Trigonal CuAgInSn from first principles

This crystal was modelled from AuAgInSn (P3m1; itself made from AuSn by substitution) by replacing Au by Cu.

PBEsol: plane-wave DFT (Quantum ESPRESSO), gave the structure
MACE-MPA-0: machine-learned potential, relaxed for itself

Computing times, on virtual CPUs of a shared server
Method | k-points | One run
PBEsol (Quantum ESPRESSO) | 10×10×7 | 2 min on 4 CPUs
MACE-MPA-0 | n/a | under 1 s on 1 CPU
One run is the wall time to compute the 4-atom cell from scratch, at fixed geometry with those k-points, plus any analysis of its bands, orbitals and charges, which differs between methods.

The density of states is a broadened average over interpolated bands, and can be 20% or more from the value at the Fermi level itself. The Fermi velocity is from interpolated bands, which at times puts it 10 to 20% too low.

Property | Method and value
Formation energy (eV/atom) | PBEsol gives 0.052, MACE-MPA-0 gives 0.055
Volume per atom (Å³) | PBEsol gives 20.66, MACE-MPA-0 gives 22.48
Bulk modulus (GPa) | MACE-MPA-0 gives 48
Density of states at E_F (states/eV per atom) | PBEsol gives 0.38
Mean Fermi velocity (10⁵ m/s) | PBEsol gives 9.7

It has no band gap in PBEsol.

At 0 K, MACE-MPA-0 finds no imaginary vibration in a supercell of 32 atoms. In PBEsol it is unstable against its elements.

The crystal is trigonal, P3m1 (No. 156), with a = 4.266 Å, c = 5.244 Å. Its sites are Ag 1a (0, 0, 0.811); In 1b (1/3, 2/3, 0.519); Sn 1c (2/3, 1/3, 0.157); Cu 1b (1/3, 2/3, 0.012).